Crystal record: Mn2Hg3Se2Te3 (C2/m)

Mn2Hg3Se2Te3 was built from Sn2Ge3Se2Te3 (C2/m; itself made from GeTe by substitution) by replacing Ge by Hg, then replacing Sn by Mn.

We optimised the atoms and lattice with plane-wave r2SCAN in VASP, keeping the symmetry. We then ran the hybrid HSE06 (VASP) on the result. For comparison we relaxed it with PBEsol (VASP).

Computing times, on virtual CPUs of a shared Intel Xeon server
Method | k-points | One run
r2SCAN (VASP) | 7×7×7 | 7.8 min on 16 CPUs
PBEsol (VASP) | 7×7×7 | 4.1 min on 12 CPUs
HSE06 (VASP) | 4×4×4 | 4.4 h on 16 CPUs
One run is the wall time to compute the 10-atom cell from scratch, at fixed geometry with those k-points, plus any analysis of its bands, orbitals and charges, which differs between methods.

An atom moved by 1.2 Å as the cell relaxed, so its bonds may not be those that it was built with. The cell's proportions changed by 64% as it relaxed. A machine-learned potential finds that this structure, once disturbed, distorts and gains at least 15 meV per atom. r2SCAN tends to overstate a metal's moments. The formation energy's elemental references include antiferromagnetic fcc Mn. The density of states is a broadened average over interpolated bands, and can be 20% or more from the value at the Fermi level itself. The spins were started parallel, and another order may lie lower.

The crystal is monoclinic (C2/m). Its primitive cell in POSCAR format:
Mn2Hg3Se2Te3
1.0
0 -3.6427 0
-9.45 1.8214 -0.8906
-3.5765 1.8214 -7.9045
Hg Se Mn Te
3 2 2 3
Direct
0.0786 0.8586 0.2986
0.5 0 0
0.9214 0.1414 0.7014
0.7833 0.2003 0.3663
0.2167 0.7997 0.6337
0.3205 0.4028 0.2381
0.6795 0.5972 0.7619
0.8463 0.6368 0.0558
0.1537 0.3632 0.9442
0.5 0.5 0.5

At 0 K, the machine-learned potential PET-OMat-S finds a vibration that is very soft or unstable.

Formation energy (eV/atom): r2SCAN gives −0.264, PBEsol gives −0.134
Spin moment per atom (μB): r2SCAN gives 0.61, HSE06 gives 0.66, PBEsol gives 0.55
Volume per atom (Å³): r2SCAN gives 26.05, PBEsol gives 23.67
Density of states at E_F (states/eV per atom): r2SCAN gives 0.31, PBEsol gives 0.44

It has no band gap in r2SCAN.